Relaxed structures: Al2CS

In Al2CS, every S atom was replaced by O or Te. Each began in the structure of Al2CS, and the atoms and the lattice relaxed within its symmetry.

Al2CS (I-42d), relaxed in LDA (ABINIT):
{"group": "I-42d", "cell": {"a": 4.967, "c": 9.592}, "sites": [["Al", "8d", 0.1765, 0.75, 0.125], ["C", "4a", 0, 0, 0], ["S", "4b", 0, 0, 0.5]]}

Al2CS (I-42d), relaxed in r2SCAN+D3(BJ) (GPAW):
{"group": "I-42d", "cell": {"a": 5.001, "c": 9.651}, "sites": [["Al", "8d", 0.1763, 0.75, 0.125], ["C", "4a", 0, 0, 0], ["S", "4b", 0, 0, 0.5]]}

Al2CO (I-42d), relaxed in r2SCAN+D3(BJ) (GPAW):
{"group": "I-42d", "cell": {"a": 4.405, "c": 9.169}, "sites": [["Al", "8d", 0.239, 0.75, 0.125], ["C", "4a", 0, 0, 0], ["O", "4b", 0, 0, 0.5]]}

Al2CTe (I-42d), relaxed in LDA (ABINIT):
{"group": "I-42d", "cell": {"a": 5.401, "c": 9.895}, "sites": [["Al", "8d", 0.1343, 0.75, 0.125], ["C", "4a", 0, 0, 0], ["Te", "4b", 0, 0, 0.5]]}

Al2CTe (I-42d), relaxed in r2SCAN+D3(BJ) (GPAW):
{"group": "I-42d", "cell": {"a": 5.432, "c": 10.0}, "sites": [["Al", "8d", 0.1356, 0.75, 0.125], ["C", "4a", 0, 0, 0], ["Te", "4b", 0, 0, 0.5]]}
